Relaxed structures: Sn2Ge3SeTe4

Films of Sn2Ge3SeTe4 with (100) faces were cut to different thicknesses. Each has the bulk's composition, and bare surfaces. Indices refer to the conventional cell of the ordered crystal (Imm2). The in-plane lattice was held at the bulk's, and all atoms relaxed.

Sn2Ge3SeTe4 (Imm2), relaxed in r2SCAN (VASP):
{"group": "Imm2", "cell": {"a": 4.22, "b": 6.092, "c": 22.688}, "sites": [["Ge", "2a", 0, 0, 0.5931], ["Ge", "2a", 0, 0, 0.7846], ["Ge", "2a", 0, 0, 0.9932], ["Se", "2b", 0, 0.5, 0.2131], ["Sn", "2a", 0, 0, 0.1932], ["Sn", "2a", 0, 0, 0.3954], ["Te", "2b", 0, 0.5, 0.012], ["Te", "2b", 0, 0.5, 0.4103], ["Te", "2b", 0, 0.5, 0.601], ["Te", "2b", 0, 0.5, 0.8042]]}

The (100) surface of Sn2Ge3SeTe4 (Imm2), 4.2 Å film, relaxed in r2SCAN (VASP):
20
Lattice="6.0923 0 0 0 22.6871 0 0 0 15.1053" pbc="T T F"
Te 0 15.993 6.434
Te 0 11.062 6.488
Te 0 20.492 6.471
Te 0 2.368 6.625
Sn 3.046 6.861 6.72
Ge 3.046 15.998 6.772
Ge 3.046 20.324 6.781
Sn 3.046 2.238 6.936
Se 0 6.81 6.879
Ge 3.046 11.29 6.909
Sn 0 13.582 8.169
Se 3.046 18.153 8.227
Ge 0 22.634 8.196
Ge 0 4.655 8.334
Ge 0 8.981 8.324
Sn 0 18.204 8.385
Te 3.046 13.712 8.48
Te 3.046 9.148 8.634
Te 3.046 22.406 8.618
Te 3.046 4.65 8.671

The (100) surface of Sn2Ge3SeTe4 (Imm2), 4.2 Å film, relaxed in PBEsol (GPAW):
20
Lattice="5.9981 0 0 0 21.5067 0 0 0 15.1053" pbc="T T F"
Te 0 10.493 6.424
Te 0 15.153 6.367
Te 0 19.432 6.427
Te 0 2.255 6.506
Sn 2.999 6.498 6.716
Se 0 6.444 6.781
Ge 2.999 15.134 6.79
Ge 2.999 19.262 6.791
Sn 2.999 2.119 6.921
Ge 2.999 10.743 6.906
Sn 0 12.872 8.185
Ge 0 21.497 8.2
Ge 0 4.38 8.316
Ge 0 8.509 8.314
Se 2.999 17.198 8.325
Sn 0 17.251 8.389
Te 2.999 13.009 8.599
Te 2.999 4.4 8.738
Te 2.999 8.678 8.678
Te 2.999 21.246 8.681

The (100) surface of Sn2Ge3SeTe4 (Imm2), 6.3 Å film, relaxed in r2SCAN (VASP):
30
Lattice="6.0923 0 0 0 22.6871 0 0 0 17.2105" pbc="T T F"
Te 0 1.925 6.446
Sn 3.046 6.819 6.447
Te 0 11.147 6.496
Te 0 20.272 6.55
Sn 3.046 2.331 6.563
Te 0 16.041 6.616
Se 0 6.858 6.728
Ge 3.046 11.147 6.735
Ge 3.046 20.443 6.864
Ge 3.046 15.802 7.254
Ge 0 0.103 8.605
Te 3.046 0.079 8.605
Te 3.046 4.779 8.605
Ge 0 5.182 8.605
Te 3.046 9.039 8.605
Ge 0 9.18 8.605
Te 3.046 13.29 8.605
Sn 0 13.603 8.605
Sn 0 18.217 8.605
Se 3.046 18.58 8.605
Ge 3.046 15.802 9.957
Ge 3.046 20.443 10.346
Se 0 6.858 10.482
Ge 3.046 11.147 10.475
Sn 3.046 2.331 10.647
Te 0 16.041 10.594
Te 0 11.147 10.715
Te 0 20.272 10.661
Te 0 1.925 10.765
Sn 3.046 6.819 10.763

The (100) surface of Sn2Ge3SeTe4 (Imm2), 6.3 Å film, relaxed in PBEsol (GPAW):
30
Lattice="5.9981 0 0 0 21.5067 0 0 0 17.2105" pbc="T T F"
Sn 2.999 2.348 6.244
Sn 2.999 6.262 6.317
Te 0 2.323 6.634
Te 0 10.512 6.589
Te 0 15.138 6.594
Te 0 19.52 6.599
Se 0 6.323 6.731
Ge 2.999 10.445 6.809
Ge 2.999 19.54 6.966
Ge 2.999 15.112 7.175
Ge 0 0.151 8.605
Te 2.999 0.302 8.605
Te 2.999 4.337 8.605
Ge 0 4.492 8.605
Ge 0 8.294 8.605
Te 2.999 8.299 8.605
Te 2.999 12.614 8.605
Sn 0 12.799 8.605
Sn 0 17.298 8.605
Se 2.999 17.461 8.605
Ge 2.999 15.112 10.036
Ge 2.999 19.54 10.245
Ge 2.999 10.445 10.401
Se 0 6.323 10.48
Te 0 2.323 10.577
Te 0 10.512 10.622
Te 0 15.138 10.616
Te 0 19.52 10.612
Sn 2.999 6.262 10.894
Sn 2.999 2.348 10.967

The (100) surface of Sn2Ge3SeTe4 (Imm2), 8.4 Å film, relaxed in r2SCAN (VASP):
40
Lattice="6.0923 0 0 0 22.6871 0 0 0 19.3158" pbc="T T F"
Te 0 15.915 6.273
Te 0 11.085 6.374
Te 0 20.568 6.359
Te 0 2.41 6.519
Sn 3.046 6.87 6.61
Sn 3.046 2.191 6.695
Se 0 6.794 6.787
Ge 3.046 11.353 6.796
Ge 3.046 15.987 6.759
Ge 3.046 20.285 6.768
Sn 0 13.582 8.127
Ge 0 9.033 8.238
Sn 0 18.154 8.228
Ge 0 22.639 8.153
Ge 0 4.635 8.26
Se 3.046 18.135 8.275
Te 3.046 4.573 8.505
Te 3.046 9.19 8.528
Te 3.046 13.682 8.456
Te 3.046 22.48 8.518
Te 0 11.136 10.798
Te 0 15.916 10.81
Te 0 20.533 10.787
Te 0 2.338 10.86
Se 0 6.791 11.041
Sn 3.046 6.811 11.088
Ge 3.046 15.978 11.056
Ge 3.046 20.377 11.078
Sn 3.046 2.238 11.189
Ge 3.046 11.296 11.163
Ge 0 0.009 12.52
Ge 0 8.942 12.548
Se 3.046 18.138 12.529
Ge 0 4.644 12.557
Sn 0 13.534 12.621
Sn 0 18.213 12.706
Te 3.046 13.754 12.797
Te 3.046 22.428 12.942
Te 3.046 4.571 13.043
Te 3.046 9.224 12.956
